Relaxed structures: V3Si

In V3Si, one Si atom in 8 was replaced by Mg, Cr or Pd. All runs used one cell of 32 atoms, in which the atoms and the lattice relaxed.

V3Si (Pm-3n), relaxed in optPBE-vdW (VASP):
{"group": "Pm-3n", "cell": {"a": 4.711}, "sites": [["Si", "2a", 0, 0, 0], ["V", "6d", 0, 0.25, 0.5]]}

Mg substituting for Si in V3Si (Pm-3n), 1 in 8, relaxed in r2SCAN (VASP):
{"group": "Im-3", "cell": {"a": 9.418}, "sites": [["Mg", "2a", 0, 0, 0], ["Si", "6b", 0, 0, 0.5], ["Si", "8c", 0.25, 0.25, 0.25], ["V", "24g", 0, 0.1265, 0.261], ["V", "24g", 0, 0.3736, 0.2482]]}

Mg substituting for Si in V3Si (Pm-3n), 1 in 8, relaxed in PBEsol (VASP):
{"group": "Im-3", "cell": {"a": 9.355}, "sites": [["Mg", "2a", 0, 0, 0], ["Si", "6b", 0, 0, 0.5], ["Si", "8c", 0.25, 0.25, 0.25], ["V", "24g", 0, 0.1272, 0.2604], ["V", "24g", 0, 0.373, 0.2486]]}

Mg substituting for Si in V3Si (Pm-3n), 1 in 8, relaxed in optPBE-vdW (VASP):
{"group": "Im-3", "cell": {"a": 9.473}, "sites": [["Mg", "2a", 0, 0, 0], ["Si", "6b", 0, 0, 0.5], ["Si", "8c", 0.25, 0.25, 0.25], ["V", "24g", 0, 0.127, 0.2605], ["V", "24g", 0, 0.3732, 0.2483]]}

Cr substituting for Si in V3Si (Pm-3n), 1 in 8, relaxed in r2SCAN (VASP):
{"group": "Im-3", "cell": {"a": 9.358}, "sites": [["Cr", "2a", 0, 0, 0], ["Si", "6b", 0, 0, 0.5], ["Si", "8c", 0.25, 0.25, 0.25], ["V", "24g", 0, 0.1238, 0.2501], ["V", "24g", 0, 0.3757, 0.2481]]}

Cr substituting for Si in V3Si (Pm-3n), 1 in 8, relaxed in PBEsol (VASP):
{"group": "Im-3", "cell": {"a": 9.297}, "sites": [["Cr", "2a", 0, 0, 0], ["Si", "6b", 0, 0, 0.5], ["Si", "8c", 0.25, 0.25, 0.25], ["V", "24g", 0, 0.1243, 0.2496], ["V", "24g", 0, 0.3755, 0.2484]]}

Cr substituting for Si in V3Si (Pm-3n), 1 in 8, relaxed in optPBE-vdW (VASP):
{"group": "Im-3", "cell": {"a": 9.415}, "sites": [["Cr", "2a", 0, 0, 0], ["Si", "6b", 0, 0, 0.5], ["Si", "8c", 0.25, 0.25, 0.25], ["V", "24g", 0, 0.1241, 0.2497], ["V", "24g", 0, 0.3755, 0.2482]]}

Pd substituting for Si in V3Si (Pm-3n), 1 in 8, relaxed in r2SCAN (VASP):
{"group": "Im-3", "cell": {"a": 9.387}, "sites": [["Pd", "2a", 0, 0, 0], ["Si", "6b", 0, 0, 0.5], ["Si", "8c", 0.25, 0.25, 0.25], ["V", "24g", 0, 0.1247, 0.257], ["V", "24g", 0, 0.3727, 0.2473]]}

Pd substituting for Si in V3Si (Pm-3n), 1 in 8, relaxed in PBEsol (VASP):
{"group": "Im-3", "cell": {"a": 9.325}, "sites": [["Pd", "2a", 0, 0, 0], ["Si", "6b", 0, 0, 0.5], ["Si", "8c", 0.25, 0.25, 0.25], ["V", "24g", 0, 0.1253, 0.256], ["V", "24g", 0, 0.3725, 0.2477]]}

Pd substituting for Si in V3Si (Pm-3n), 1 in 8, relaxed in optPBE-vdW (VASP):
{"group": "Im-3", "cell": {"a": 9.445}, "sites": [["Pd", "2a", 0, 0, 0], ["Si", "6b", 0, 0, 0.5], ["Si", "8c", 0.25, 0.25, 0.25], ["V", "24g", 0, 0.1252, 0.2568], ["V", "24g", 0, 0.3724, 0.2473]]}
